Relaxed structures: Ru2Co3Si5

One point defect at a time was put into Ru2Co3Si5: Si vacancy (site 1 of 3); Co-on-Si antisite (site 3 of 3). The perfect cell has 40 atoms. Its lattice was held, and the atoms relaxed.

A neutral Si vacancy (site 1 of 3) in Ru2Co3Si5 (P4/mmm), 40-atom cell, spin-polarized, relaxed in PBEsol:
{"group": "I4mm", "cell": {"a": 5.73, "c": 27.299}, "sites": [["Co", "8c", 0.2433, 0.2433, 0.2031], ["Co", "8c", 0.2476, 0.2476, 0.7974], ["Co", "8c", 0.2494, 0.2494, 0.5], ["Ru", "8c", 0.2481, 0.2481, 0.1007], ["Ru", "8c", 0.25, 0.25, 0.8987], ["Si", "2a", 0, 0, 0.051], ["Si", "2a", 0, 0, 0.1536], ["Si", "2a", 0, 0, 0.2494], ["Si", "2a", 0, 0, 0.3445], ["Si", "2a", 0, 0, 0.4533], ["Si", "2a", 0, 0, 0.5513], ["Si", "2a", 0, 0, 0.7453], ["Si", "2a", 0, 0, 0.8442], ["Si", "2a", 0, 0, 0.9533], ["Si", "4b", 0, 0.5, 0.0488], ["Si", "4b", 0, 0.5, 0.1541], ["Si", "4b", 0, 0.5, 0.2491], ["Si", "4b", 0, 0.5, 0.3446], ["Si", "4b", 0, 0.5, 0.4529]]}

A neutral Co-on-Si antisite (site 3 of 3) in Ru2Co3Si5 (P4/mmm), 40-atom cell, spin-polarized, relaxed in PBEsol:
{"group": "I4mm", "cell": {"a": 5.73, "c": 27.299}, "sites": [["Co", "2a", 0, 0, 0.4592], ["Co", "8c", 0.231, 0.231, 0.9999], ["Co", "8c", 0.2486, 0.2486, 0.2026], ["Co", "8c", 0.2491, 0.2491, 0.7971], ["Ru", "8c", 0.2486, 0.2486, 0.6012], ["Ru", "8c", 0.2498, 0.2498, 0.8981], ["Si", "2a", 0, 0, 0.0495], ["Si", "2a", 0, 0, 0.1543], ["Si", "2a", 0, 0, 0.2507], ["Si", "2a", 0, 0, 0.3466], ["Si", "2a", 0, 0, 0.5426], ["Si", "2a", 0, 0, 0.6551], ["Si", "2a", 0, 0, 0.7501], ["Si", "2a", 0, 0, 0.8462], ["Si", "2a", 0, 0, 0.9499], ["Si", "4b", 0, 0.5, 0.0467], ["Si", "4b", 0, 0.5, 0.1547], ["Si", "4b", 0, 0.5, 0.2501], ["Si", "4b", 0, 0.5, 0.3455], ["Si", "4b", 0, 0.5, 0.4532]]}
